Relaxed structures: Zn2Al3

Films of Zn2Al3 with (001) faces were cut to different thicknesses. Each has the bulk's composition, and bare surfaces. Indices refer to the conventional cell of the ordered crystal (Immm). On the cubic axes of the simpler crystal in which Al and Zn aren't told apart, (001) is of the type {110}. The in-plane lattice was held at the bulk's, and all atoms relaxed.

The (001) surface of Zn2Al3 (Immm), 7.1 Å film, relaxed in PBEsol (VASP):
5
Lattice="3.9104 0 0 0 2.8174 0 0 0 18.5941" pbc="T T F"
Al 0 0 6.57
Zn 1.955 1.409 7.892
Al 0 0 9.297
Zn 1.955 1.409 10.702
Al 0 0 12.024

The (001) surface of Zn2Al3 (Immm), 14.1 Å film, relaxed in PBEsol (VASP):
10
Lattice="3.9104 0 0 0 2.8174 0 0 0 25.6456" pbc="T T F"
Al 0 0 6.562
Zn 1.955 1.409 7.835
Al 0 0 9.307
Zn 1.955 1.409 10.673
Al 0 0 12.087
Al 1.955 1.409 13.559
Zn 0 0 14.973
Al 1.955 1.409 16.339
Zn 0 0 17.81
Al 1.955 1.409 19.084

The (001) surface of Zn2Al3 (Immm), 21.2 Å film, relaxed in PBEsol (VASP):
15
Lattice="3.9104 0 0 0 2.8174 0 0 0 32.6971" pbc="T T F"
Al 0 0 6.54
Zn 1.955 1.409 7.836
Al 0 0 9.279
Zn 1.955 1.409 10.656
Al 0 0 12.069
Al 1.955 1.409 13.546
Zn 0 0 14.934
Al 1.955 1.409 16.349
Zn 0 0 17.763
Al 1.955 1.409 19.151
Al 0 0 20.628
Zn 1.955 1.409 22.041
Al 0 0 23.418
Zn 1.955 1.409 24.861
Al 0 0 26.157
